Relaxed structures: CdSn2I6

Sheets with different numbers of layers were taken from layered CdSn2I6, stacked as in the bulk. Each sheet stands free in vacuum, and its atoms and in-plane lattice relaxed.

CdSn2I6 (C2/m), relaxed in HSE06+D3 (VASP):
{"group": "C2/m", "cell": {"a": 16.374, "b": 4.43, "c": 10.524, "beta": 104.56}, "sites": [["Cd", "2a", 0, 0, 0], ["I", "4i", 0.0217, 0, 0.2911], ["I", "4i", 0.1305, 0.5, 0.023], ["I", "4i", 0.193, 0.5, 0.6455], ["Sn", "4i", 0.1657, 0.5, 0.3305]]}

CdSn2I6 (C2/m), relaxed in r2SCAN+D3(BJ)-ATM (our DFT code):
{"group": "C2/m", "cell": {"a": 16.173, "b": 4.408, "c": 10.44, "beta": 104.25}, "sites": [["Cd", "2a", 0, 0, 0], ["I", "4i", 0.0203, 0, 0.2938], ["I", "4i", 0.1325, 0.5, 0.0215], ["I", "4i", 0.19, 0.5, 0.647], ["Sn", "4i", 0.1662, 0.5, 0.3314]]}

A sheet of CdSn2I6 (C2/m), 1 layer, relaxed in HSE06+D3 (VASP):
9
Lattice="11.8093 0.0029 0 -0.8323 4.352 0 0 0 16.8229" pbc="T T F"
I 5.029 0.962 6.528
I 8.62 3.904 6.628
I 0.764 2.402 6.698
Cd 0 0 8.411
Sn 7.625 1.458 8.422
Sn 3.352 2.897 8.4
I 10.213 1.953 10.125
I 2.357 0.451 10.195
I 5.948 3.393 10.295

A sheet of CdSn2I6 (C2/m), 1 layer, relaxed in rVV10 (our DFT code):
9
Lattice="11.8199 0.0034 0 -0.8329 4.355 0 0 0 16.8229" pbc="T T F"
I 5.063 0.968 6.451
I 0.751 2.401 6.644
I 8.599 3.902 6.57
Cd 0 0 8.411
Sn 7.612 1.456 8.42
Sn 3.375 2.903 8.403
I 10.236 1.958 10.179
I 2.388 0.457 10.253
I 5.924 3.39 10.372

A sheet of CdSn2I6 (C2/m), 1 layer, relaxed in r2SCAN+D3(BJ) (our DFT code):
9
Lattice="11.7342 0.0031 0 -0.8269 4.3239 0 0 0 16.8229" pbc="T T F"
I 5.01 0.958 6.495
I 8.551 3.876 6.617
I 0.756 2.385 6.684
Cd 0 0 8.411
Sn 7.564 1.447 8.427
Sn 3.343 2.88 8.396
I 10.152 1.941 10.139
I 2.357 0.451 10.206
I 5.897 3.369 10.328

A sheet of CdSn2I6 (C2/m), 1 layer, relaxed in r2SCAN+D3(BJ)-ATM (our DFT code):
9
Lattice="11.7457 0.0034 0 -0.8276 4.3276 0 0 0 16.8229" pbc="T T F"
I 5.013 0.959 6.499
I 8.562 3.88 6.617
I 0.757 2.388 6.687
Cd 0 0 8.411
Sn 7.572 1.448 8.425
Sn 3.346 2.883 8.398
I 10.161 1.943 10.136
I 2.356 0.451 10.206
I 5.906 3.372 10.324

A sheet of CdSn2I6 (C2/m), 2 layers, relaxed in HSE06+D3 (VASP):
18
Lattice="11.8054 0.0016 0 -0.8325 4.3531 0 0 0 23.7612" pbc="T T F"
I 5.02 0.96 6.391
I 8.624 3.905 6.49
I 0.755 2.401 6.576
Sn 7.622 1.458 8.275
Sn 3.348 2.896 8.264
Cd 10.968 4.354 8.294
I 10.197 1.95 9.997
I 2.363 0.452 10.062
I 5.948 3.394 10.138
I 0.788 2.407 13.623
I 5.205 0.995 13.699
I 8.344 3.852 13.764
Cd 7.573 1.448 15.467
Sn 3.388 2.904 15.497
Sn 10.919 4.344 15.487
I 5.981 3.4 17.185
I 9.917 1.897 17.271
I 2.548 0.487 17.37

A sheet of CdSn2I6 (C2/m), 2 layers, relaxed in rVV10 (our DFT code):
18
Lattice="11.8317 0.0028 0 -0.8339 4.3605 0 0 0 23.7612" pbc="T T F"
I 5.067 0.969 6.422
I 8.626 3.91 6.559
I 0.723 2.398 6.668
Sn 7.62 1.457 8.379
Sn 3.378 2.906 8.372
Cd 10.991 4.362 8.451
I 2.422 0.463 10.246
I 10.216 1.954 10.201
I 5.927 3.393 10.316
I 0.824 2.418 13.445
I 5.163 0.987 13.515
I 8.367 3.86 13.56
Cd 7.591 1.452 15.31
Sn 3.374 2.905 15.389
Sn 10.962 4.357 15.382
I 6.028 3.413 17.093
I 9.956 1.904 17.202
I 2.518 0.482 17.34

A sheet of CdSn2I6 (C2/m), 2 layers, relaxed in r2SCAN+D3(BJ) (our DFT code):
18
Lattice="11.7281 0.003 0 -0.8265 4.3218 0 0 0 23.7612" pbc="T T F"
I 5.007 0.958 6.42
I 8.557 3.876 6.548
I 0.741 2.382 6.639
Sn 7.561 1.446 8.341
Sn 3.343 2.879 8.324
Cd 10.898 4.324 8.375
I 2.375 0.454 10.146
I 10.13 1.937 10.091
I 5.893 3.367 10.233
I 0.799 2.393 13.529
I 5.144 0.984 13.615
I 8.29 3.825 13.67
Cd 7.522 1.439 15.386
Sn 3.349 2.881 15.437
Sn 10.859 4.317 15.42
I 5.952 3.378 17.122
I 9.863 1.886 17.213
I 2.512 0.48 17.342

A sheet of CdSn2I6 (C2/m), 2 layers, relaxed in r2SCAN+D3(BJ)-ATM (our DFT code):
18
Lattice="11.7431 0.0035 0 -0.8274 4.3265 0 0 0 23.7612" pbc="T T F"
I 5.013 0.959 6.405
I 8.57 3.881 6.531
I 0.744 2.385 6.62
Sn 7.572 1.448 8.323
Sn 3.347 2.883 8.307
Cd 11.741 0.003 8.354
I 2.375 0.454 10.127
I 10.146 1.94 10.07
I 5.903 3.371 10.214
I 0.798 2.395 13.547
I 5.153 0.986 13.634
I 8.298 3.829 13.691
Cd 7.53 1.44 15.407
Sn 10.872 4.322 15.438
Sn 3.354 2.884 15.454
I 5.957 3.382 17.141
I 9.874 1.888 17.231
I 2.515 0.481 17.356
